Crystal record: NbVRu3Sn2 (R3m)

NbVRu3Sn2 was modelled from V2Ru3Ge2 (R3m) by making a 1 + 1 superlattice of V and Nb (0001) planes (on the ordered crystal's own axes), then replacing Ge by Sn.

The geometry is from r2SCAN (VASP, 500 eV cutoff) under symmetry constraints. Single-point runs followed with TPSS (VASP). Values from PBEsol (GPAW) and the machine-learned potential PET-OMAD-S follow a separate relaxation.

Computing times, on virtual CPUs of a shared Intel Xeon server
Method | k-points | One run
r2SCAN (VASP) | 11×11×11 | not given
r2SCAN (GPAW) | 11×11×11 | 18 min on 8 CPUs
PBEsol (GPAW) | 11×11×11 | 5 min on 8 CPUs
TPSS (VASP) | 11×11×11 | not given
mBEEF (VASP) | 11×11×11 | not given
PET-OMAD-S | n/a | under 1 s on 1 CPU
One run is the wall time to compute the 7-atom cell from scratch, at fixed geometry with those k-points, plus any analysis of its bands, orbitals and charges, which differs between methods.

The density of states is a broadened average over interpolated bands, and can be 20% or more from the value at the Fermi level itself.

Property | r2SCAN | PBEsol | PET-OMAD-S | TPSS
Band gap (eV) | 0.14 | 0.00 | n/a | 0.00
Formation energy (eV/atom) | −0.323 | −0.262 | −0.242 | n/a
Volume per atom (Å³) | 16.88 | 16.54 | 16.52 | n/a
Bulk modulus (GPa) | n/a | n/a | 195 | n/a
Density of states at E_F (states/eV per atom) | n/a | 0.13 | n/a | 0.08

At 0 K, PET-OMAD-S finds no imaginary vibration in a supercell of 28 atoms.

data_NbVRu3Sn2
_symmetry_space_group_name_H-M 'R3m'
_symmetry_Int_Tables_number 160
_cell_length_a 4.376
_cell_length_b 4.376
_cell_length_c 21.38
_cell_angle_alpha 90
_cell_angle_beta 90
_cell_angle_gamma 120
loop_
_atom_site_label
_atom_site_fract_x
_atom_site_fract_y
_atom_site_fract_z
Nb1 0 0 0.0017
V1 0 0 0.5082
Sn1 0 0 0.7496
Sn2 0 0 0.2588
Ru1 0 0 0.8772
Ru2 0 0 0.3837
Ru3 0 0 0.1318